Tetragonal MgAuCu2 from first principles

This crystal was built from MgAgCu2 (I-4m2) by replacing Ag by Au.

Our DFT code relaxed the cell in r2SCAN, with our DFT code's soft PAW datasets, plane waves to 500 eV, Gaussian smearing of 0.1 eV. A copy was also relaxed with PBEsol (our DFT code).

Computing times, on virtual CPUs of a shared AMD EPYC server
Method | k-points | One run
r2SCAN (our DFT code) | 14×14×14 | 95 s on 1 CPU
PBEsol (our DFT code) | 14×14×14 | 60 s on 1 CPU
rSCAN (VASP) | 14×14×14 | not given
mTASK (VASP) | 14×14×14 | not given
HSE06 (our DFT code) | 11×11×11 | 60 s on 8 CPUs
One run is the wall time to compute the 4-atom cell from scratch, at fixed geometry with those k-points, plus any analysis of its bands, orbitals and charges, which differs between methods.

The plasma energy is the unscreened one, from the bands' slopes on the Fermi surface, which was sampled on a fine grid of its own, and not on the k-mesh. It is not the plasmon's energy, which is shifted by transitions between bands. Among metals that have been measured, Drude fits to optical data mostly come within 10% of such values for simple and noble metals. They are up to about 40% lower for transition metals and their compounds, and lower still for strongly correlated ones. The mean over directions is a root mean square. Spin-orbit coupling can matter with Au: in tests on metals with 5d elements, it lowered the plasma energy by 5% typically and 17% at most. The resistivity is only the part that phonons cause in a perfect, ordered crystal, by the Boltzmann equation with harmonic phonons and no thermal expansion. In tests, half of 74 compounds measured 1.1 to 2 times r2SCAN's value, or 1.2 to 2.1 times PBEsol's, in part from their defects. A quarter measured more, carbides often several times as much, and a few about a third less than was computed. Spin-orbit coupling is left out, and can matter with Au: in tests with Ta, W, Re, Ir and Pt, leaving it out put the resistivity 4 to 36% low. The mean over directions is the inverse of the mean conductivity, and is near a polycrystal's value.

The crystal is tetragonal (I-4m2). Its primitive cell in extended XYZ format, in Å:
4
Lattice="-1.9291 1.9291 3.8648 1.9291 -1.9291 3.8648 1.9291 1.9291 -3.8648" pbc="T T T"
Mg 0 0 0
Cu 0 0 3.865
Cu 1.929 0 1.932
Au 0 1.929 1.932

Property | Method and value
Formation energy (eV/atom) | r2SCAN gives −0.208, PBEsol gives −0.212
Volume per atom (Å³) | r2SCAN gives 14.38, PBEsol gives 14.17
Resistivity from phonons at 300 K (mean over directions), in μΩ cm | r2SCAN gives 4.09, PBEsol gives 4.02
Drude plasma energy (mean over directions), in eV | r2SCAN gives 8.37, PBEsol gives 8.12

It has no band gap in r2SCAN. It has none in HSE06 either. The force field EAM disagrees on the volume per atom, giving 15.68 Å³.

At 0 K, r2SCAN finds no imaginary vibration in a supercell of 500 atoms.